Relaxed structures: Sn2SSeTe2

In Sn2SSeTe2, every Sn atom was replaced by Ge, Zr or Hf. Each began in the structure of Sn2SSeTe2, and the atoms and the lattice relaxed within its symmetry.

Ge2SSeTe2 (P2), held on the lattice of Sn2SSeTe2, relaxed in PBEsol (VASP):
{"group": "P2", "cell": {"a": 4.741, "b": 6.302, "c": 12.225, "beta": 92.26}, "sites": [["Ge", "2e", 0.2376, 0.9003, 0.1274], ["Ge", "2e", 0.2557, 0.3916, 0.3815], ["S", "1b", 0, 0.1887, 0.5], ["S", "1d", 0.5, 0.6095, 0.5], ["Se", "1a", 0, 0.1434, 0], ["Se", "1c", 0.5, 0.6804, 0], ["Te", "2e", 0.0586, 0.573, 0.7877], ["Te", "2e", 0.4414, 0.0742, 0.7061]]}
